Relaxed structures: La4Ir2Rh

Films of La4Ir2Rh were cut with (001) or (110) faces. Each has the bulk's composition, and bare surfaces. Indices refer to the conventional cell of the ordered crystal (C2/m). The in-plane lattice was held at the bulk's, and all atoms relaxed.

La4Ir2Rh (C2/m), relaxed in PBEsol:
{"group": "C2/m", "cell": {"a": 14.144, "b": 4.32, "c": 7.334, "beta": 120.97}, "sites": [["Ir", "4i", 0.2407, 0, 0.2406], ["La", "4i", 0.1239, 0.5, 0.2963], ["La", "4i", 0.1354, 0, 0.7972], ["Rh", "2a", 0, 0, 0]]}

La4Ir2Rh (C2/m), relaxed in r2SCAN+D3(BJ):
{"group": "C2/m", "cell": {"a": 14.304, "b": 4.344, "c": 7.37, "beta": 121.0}, "sites": [["Ir", "4i", 0.2418, 0, 0.2415], ["La", "4i", 0.1244, 0.5, 0.2955], ["La", "4i", 0.1354, 0, 0.7974], ["Rh", "2a", 0, 0, 0]]}

The (001) surface of La4Ir2Rh (C2/m), 12.6 Å film, relaxed in r2SCAN:
14
Lattice="4.3595 0 0 -2.1797 7.231 0 0 0 23.0083" pbc="T T F"
La 0 2.531 6.581
Ir 2.18 0.779 6.849
La 2.18 6.069 7.019
Rh 2.18 3.38 8.305
La 2.18 0.61 9.597
Ir 2.18 5.902 9.845
La 0 4.038 10.235
La 2.18 6.067 12.773
Ir 0 4.202 13.163
La 2.18 2.263 13.411
Rh 0 6.725 14.703
La 0 4.036 15.989
Ir 2.18 2.095 16.16
La 0 0.342 16.428

The (001) surface of La4Ir2Rh (C2/m), 12.6 Å film, relaxed in PBEsol:
14
Lattice="4.3209 0 0 -2.1604 7.0716 0 0 0 23.0083" pbc="T T F"
La 0 2.521 6.626
Ir 2.16 0.784 6.886
La 2.16 5.946 7.047
Rh 2.16 3.32 8.341
La 2.16 0.609 9.62
Ir 2.16 5.772 9.857
La 0 3.929 10.267
La 2.16 5.953 12.741
Ir 0 4.11 13.152
La 2.16 2.201 13.388
Rh 0 6.562 14.667
La 0 3.936 15.962
Ir 2.16 2.026 16.123
La 0 0.289 16.382

The (001) surface of La4Ir2Rh (C2/m), 12.6 Å film, relaxed in r2SCAN+D3(BJ):
14
Lattice="4.3435 0 0 -2.1717 7.1524 0 0 0 23.0083" pbc="T T F"
La 0 2.522 6.568
Ir 2.172 0.779 6.853
La 2.172 6.005 7.027
Rh 2.172 3.35 8.321
La 2.172 0.62 9.613
Ir 2.172 5.851 9.86
La 0 3.985 10.245
La 2.172 6.01 12.763
Ir 0 4.144 13.148
La 2.172 2.222 13.396
Rh 0 6.645 14.687
La 0 3.99 15.982
Ir 2.172 2.064 16.155
La 0 0.32 16.44

The (110) surface of La4Ir2Rh (C2/m), 12.2 Å film, relaxed in r2SCAN:
21
Lattice="7.4054 -0.017 0 -3.6952 6.5867 0 0 0 24.2" pbc="T T F"
La 2.288 5.902 6.618
Ir 0.123 4.24 7.151
La 5.081 3.124 7.521
Rh -0.259 1.431 7.896
La -1.175 6.491 8.481
Ir 3.747 5.214 8.924
La 1.285 3.658 9.529
La 6.128 0.734 10.567
Ir -0.012 5.806 11.1
La -2.466 4.574 11.554
Rh -0.007 2.963 12.1
La 2.452 1.351 12.646
Ir -0.002 0.12 13.1
La 1.264 5.174 13.633
La 6.107 2.25 14.671
Ir 3.645 0.694 15.276
La -2.534 6.021 15.719
Rh 0.246 4.494 16.304
La 2.311 2.784 16.679
Ir -0.136 1.685 17.049
La 5.104 0.006 17.582

The (110) surface of La4Ir2Rh (C2/m), 12.2 Å film, relaxed in PBEsol:
21
Lattice="7.3336 0.0036 0 -3.6414 6.4355 0 0 0 24.2" pbc="T T F"
La 2.288 5.771 6.669
Ir 0.135 4.132 7.2
La 5.022 3.044 7.577
Rh -0.206 1.395 7.939
La -1.128 6.35 8.519
Ir 3.726 5.108 8.965
La 1.299 3.557 9.57
La 6.063 0.74 10.578
Ir 0.009 5.671 11.111
La -2.441 4.452 11.562
Rh 0.001 2.899 12.1
La 2.444 1.346 12.638
Ir -0.006 0.127 13.089
La 1.273 5.061 13.622
La 6.038 2.244 14.63
Ir 3.611 0.693 15.235
La -2.51 5.884 15.681
Rh 0.209 4.403 16.261
La 2.315 2.757 16.623
Ir -0.132 1.666 17
La 5.049 0.031 17.531

The (110) surface of La4Ir2Rh (C2/m), 12.2 Å film, relaxed in r2SCAN+D3(BJ):
21
Lattice="7.3703 -0.0121 0 -3.6735 6.5099 0 0 0 24.2" pbc="T T F"
La 2.287 5.819 6.609
Ir 0.132 4.179 7.15
La 5.05 3.075 7.516
Rh -0.237 1.406 7.903
La -1.158 6.424 8.484
Ir 3.734 5.143 8.935
La 1.29 3.602 9.536
La 6.094 0.732 10.569
Ir -0.006 5.744 11.1
La -2.458 4.506 11.555
Rh -0.005 2.929 12.1
La 2.448 1.352 12.645
Ir -0.003 0.114 13.1
La 1.267 5.114 13.631
La 6.07 2.244 14.664
Ir 3.627 0.703 15.265
La -2.525 5.944 15.716
Rh 0.227 4.452 16.297
La 2.311 2.771 16.684
Ir -0.142 1.679 17.05
La 5.074 0.027 17.591
